Relaxed structures: HfAs

Films of HfAs with (11-20) faces were cut to different thicknesses. Each has the bulk's composition, and bare surfaces. The in-plane lattice was held at the bulk's, and all atoms relaxed.

HfAs (P63/mmc), relaxed in PBEsol (Quantum ESPRESSO):
{"group": "P6_3/mmc", "cell": {"a": 3.757, "c": 12.66}, "sites": [["As", "2a", 0, 0, 0], ["As", "2d", "1/3", "2/3", 0.75], ["Hf", "4f", "1/3", "2/3", 0.1168]]}

The (11-20) surface of HfAs (P63/mmc), 3.8 Å film, relaxed in PBEsol (Quantum ESPRESSO):
16
Lattice="12.6599 0 0 0 6.5069 0 0 0 14.8765" pbc="T T F"
As 3.165 0.004 6.13
As 0 3.253 6.13
As 6.33 3.253 6.13
As 9.495 6.503 6.13
Hf 1.583 1.629 7.44
Hf 4.747 1.629 7.44
Hf 7.913 1.625 7.436
Hf 11.077 1.625 7.436
Hf 1.583 4.882 7.436
Hf 4.747 4.882 7.436
Hf 7.913 4.878 7.44
Hf 11.077 4.878 7.44
As 0 0 8.747
As 6.33 0 8.747
As 9.495 3.25 8.747
As 3.165 3.257 8.747

The (11-20) surface of HfAs (P63/mmc), 5.6 Å film, relaxed in PBEsol (Quantum ESPRESSO):
24
Lattice="12.6599 0 0 0 6.5069 0 0 0 16.753" pbc="T T F"
As 0 3.253 6.289
As 6.33 3.253 6.289
As 3.165 0.852 6.438
As 9.495 5.655 6.438
Hf 7.841 1.187 6.761
Hf 11.149 1.187 6.761
Hf 1.511 5.32 6.761
Hf 4.819 5.32 6.761
As 0 0 8.377
As 6.33 0 8.377
Hf 1.531 2.049 8.377
Hf 4.799 2.049 8.377
As 9.495 2.351 8.377
As 3.165 4.156 8.377
Hf 7.861 4.458 8.377
Hf 11.129 4.458 8.377
Hf 7.841 1.187 9.992
Hf 11.149 1.187 9.992
Hf 1.511 5.32 9.992
Hf 4.819 5.32 9.992
As 3.165 0.852 10.315
As 9.495 5.655 10.315
As 0 3.253 10.465
As 6.33 3.253 10.465

The (11-20) surface of HfAs (P63/mmc), 7.5 Å film, relaxed in PBEsol (Quantum ESPRESSO):
32
Lattice="12.6599 0 0 0 6.5069 0 0 0 18.6295" pbc="T T F"
As 0 3.253 6.179
As 6.33 3.253 6.179
As 3.165 0.757 6.406
As 9.495 5.75 6.406
Hf 7.782 1.185 6.91
Hf 11.208 1.185 6.91
Hf 1.452 5.322 6.91
Hf 4.878 5.322 6.91
Hf 1.534 2.096 8.134
Hf 4.796 2.096 8.134
Hf 7.864 4.411 8.134
Hf 11.126 4.411 8.134
As 9.495 2.273 8.51
As 3.165 4.233 8.51
As 0 0 8.63
As 6.33 0 8.63
As 0 3.253 9.999
As 6.33 3.253 9.999
As 3.165 0.98 10.119
As 9.495 5.527 10.119
Hf 7.864 1.158 10.496
Hf 11.126 1.158 10.496
Hf 1.534 5.349 10.496
Hf 4.796 5.349 10.496
Hf 1.452 2.069 11.72
Hf 4.878 2.069 11.72
Hf 7.782 4.438 11.72
Hf 11.208 4.438 11.72
As 9.495 2.497 12.224
As 3.165 4.01 12.224
As 0 0 12.45
As 6.33 0 12.45

The (11-20) surface of HfAs (P63/mmc), 9.4 Å film, relaxed in PBEsol (Quantum ESPRESSO):
40
Lattice="12.6599 0 0 0 6.5069 0 0 0 20.506" pbc="T T F"
As 0 3.253 6.247
As 6.33 3.253 6.247
As 3.165 0.87 6.432
As 9.495 5.637 6.432
Hf 7.89 1.208 6.803
Hf 11.1 1.208 6.803
Hf 1.56 5.299 6.803
Hf 4.77 5.299 6.803
Hf 1.516 2.094 8.246
Hf 4.814 2.094 8.246
Hf 7.846 4.413 8.246
Hf 11.144 4.413 8.246
As 0 0 8.388
As 6.33 0 8.388
As 9.495 2.29 8.507
As 3.165 4.217 8.507
As 3.165 1.086 10.253
Hf 7.806 1.066 10.253
Hf 11.184 1.066 10.253
As 0 3.253 10.253
As 6.33 3.253 10.253
Hf 1.476 5.441 10.253
Hf 4.854 5.441 10.253
As 9.495 5.421 10.253
As 9.495 2.29 11.999
As 3.165 4.217 11.999
As 0 0 12.118
As 6.33 0 12.118
Hf 1.516 2.094 12.26
Hf 4.814 2.094 12.26
Hf 7.846 4.413 12.26
Hf 11.144 4.413 12.26
Hf 7.89 1.208 13.703
Hf 11.1 1.208 13.703
Hf 1.56 5.299 13.703
Hf 4.77 5.299 13.703
As 3.165 0.87 14.074
As 9.495 5.637 14.074
As 0 3.253 14.259
As 6.33 3.253 14.259
